Relaxed structures: MgZn5O6

In MgZn5O6, a fraction x of the Zn atoms was replaced by Cd. Every composition used one cell of 12 atoms with 5 of these sites, and the atoms and the lattice relaxed.

MgZn3Cd2O6 (Cm), relaxed in PBE (GPAW):
{"group": "Cm", "cell": {"a": 12.454, "b": 3.389, "c": 8.01, "beta": 104.2}, "sites": [["Cd", "2a", 0.3863, 0.5, 0.7834], ["Cd", "2a", 0.4453, 0.5, 0.384], ["Mg", "2a", 0.064, 0.5, 0.1076], ["O", "2a", 0.1046, 0, 0.5851], ["O", "2a", 0.1494, 0, 0.1858], ["O", "2a", 0.2521, 0.5, 0.9217], ["O", "2a", 0.3029, 0.5, 0.5043], ["O", "2a", 0.4296, 0, 0.2046], ["O", "2a", 0.4993, 0, 0.8557], ["Zn", "2a", 0.1159, 0.5, 0.7262], ["Zn", "2a", 0.2162, 0, 0.4401], ["Zn", "2a", 0.2739, 0, 0.0624]]}

MgZn2Cd3O6 (Cm), relaxed in PBE (GPAW):
{"group": "Cm", "cell": {"a": 12.761, "b": 3.428, "c": 8.145, "beta": 104.28}, "sites": [["Cd", "2a", 0.1018, 0.5, 0.7252], ["Cd", "2a", 0.2285, 0, 0.4412], ["Cd", "2a", 0.2796, 0, 0.0591], ["Mg", "2a", 0.0494, 0.5, 0.1146], ["O", "2a", 0.0897, 0, 0.5549], ["O", "2a", 0.1347, 0, 0.1682], ["O", "2a", 0.2671, 0.5, 0.8878], ["O", "2a", 0.3384, 0.5, 0.5258], ["O", "2a", 0.4368, 0, 0.2508], ["O", "2a", 0.4733, 0, 0.8659], ["Zn", "2a", 0.3909, 0.5, 0.7797], ["Zn", "2a", 0.4492, 0.5, 0.3875]]}

MgZnCd4O6 (Cm), relaxed in PBE (GPAW):
{"group": "Cm", "cell": {"a": 12.9, "b": 3.501, "c": 8.302, "beta": 103.96}, "sites": [["Cd", "2a", 0.2145, 0, 0.4463], ["Cd", "2a", 0.2728, 0, 0.0547], ["Cd", "2a", 0.3964, 0.5, 0.7792], ["Cd", "2a", 0.4504, 0.5, 0.3853], ["Mg", "2a", 0.0567, 0.5, 0.1075], ["O", "2a", 0.0003, 0.5, 0.8627], ["O", "2a", 0.0935, 0, 0.5996], ["O", "2a", 0.1349, 0, 0.1756], ["O", "2a", 0.2543, 0.5, 0.8884], ["O", "2a", 0.3185, 0.5, 0.5115], ["O", "2a", 0.4359, 0, 0.2193], ["Zn", "2a", 0.1114, 0.5, 0.7305]]}

MgCd5O6 (Cm), relaxed in PBE (GPAW):
{"group": "Cm", "cell": {"a": 13.042, "b": 3.578, "c": 8.473, "beta": 103.91}, "sites": [["Cd", "2a", 0.1112, 0.5, 0.7272], ["Cd", "2a", 0.2199, 0, 0.4358], ["Cd", "2a", 0.2754, 0, 0.0622], ["Cd", "2a", 0.3931, 0.5, 0.7813], ["Cd", "2a", 0.4475, 0.5, 0.3802], ["Mg", "2a", 0.0548, 0.5, 0.1105], ["O", "2a", 0.0947, 0, 0.5722], ["O", "2a", 0.1337, 0, 0.1722], ["O", "2a", 0.2628, 0.5, 0.9082], ["O", "2a", 0.3196, 0.5, 0.5143], ["O", "2a", 0.4366, 0, 0.2248], ["O", "2a", 0.49, 0, 0.8716]]}
